LiAgGa2Se4 (I-42m)

This crystal was modelled from LiAgAl2S4 (I-42m) by replacing Al by Ga, then replacing S by Se.

r2SCAN: meta-GGA DFT (our DFT code), gave the structure
HSE06: hybrid DFT (VASP), at the r2SCAN geometry
PBEsol: plane-wave DFT (our DFT code), relaxed for itself
DD-PBE0+SOC: dielectric-dependent hybrid DFT (our DFT code), at the r2SCAN geometry

Computing times, on virtual CPUs of a shared Intel Xeon server
Method | k-points | One run
r2SCAN (our DFT code) | 5×5×5 | 3.3 min on 1 CPU
PBEsol (our DFT code) | 5×5×5 | 78 s on 1 CPU
r2SCAN+D3(BJ) (our DFT code) | 5×5×5 | 72 s on 1 CPU
HSE06 (VASP) | 3×3×3 | not given
DD-PBE0+SOC (our DFT code) | 3×3×3 | 5.3 min on 4 CPUs
One run is the wall time to compute the 8-atom cell from scratch, at fixed geometry with those k-points, plus any analysis of its bands, orbitals and charges, which differs between methods. One run of DD-PBE0+SOC (our DFT code) leaves out the run for its permittivity.

DD-PBE0 is a dielectric-dependent global hybrid on PBE, whose share of exact exchange is 1/ε∞. By the cell's electronic permittivity in r2SCAN, 1/ε∞ is 15.6%.

The crystal is tetragonal (I-42m). Its primitive cell in extended XYZ format, in Å:
8
Lattice="0 -5.5568 0 -5.5568 0 0 2.7784 2.7784 -6.1953" pbc="T T T"
Li 0 0 0
Ga -2.778 0 -3.098
Ga 0 -2.778 -3.098
Se -1.439 -1.439 -4.529
Se -4.217 -1.339 -1.666
Se 1.439 1.439 -4.529
Se -1.339 -4.217 -1.666
Ag -2.778 -2.778 0

Li has 4 Se at 2.52 Å; Ga has 4 Se at 2.43 Å; Ag has 4 Se at 2.63 Å.

Property | Method and value
Band gap (eV) | r2SCAN gives 1.15, HSE06 gives 1.71, PBEsol gives 0.69, DD-PBE0+SOC gives 1.62
Formation energy (eV/atom) | r2SCAN gives −0.775, PBEsol gives −0.627
Volume per atom (Å³) | r2SCAN gives 23.91, PBEsol gives 23.44
Bulk modulus (GPa) | PBEsol gives 49
Harmonic-mean electron mass (m_e) | r2SCAN gives 0.169, PBEsol gives 0.127
Shear modulus (GPa) | PBEsol gives 18

In r2SCAN the gap is direct; the valence edge is mainly Se p.

A sample of this composition has been made, with a cell that fits I-42d (Jomaa, 2023).

At 0 K, r2SCAN finds no imaginary vibration at the zone centre, though BEEF-vdW in the program VASP finds it unstable, with imaginary vibration at the zone centre (down to 47i cm⁻¹).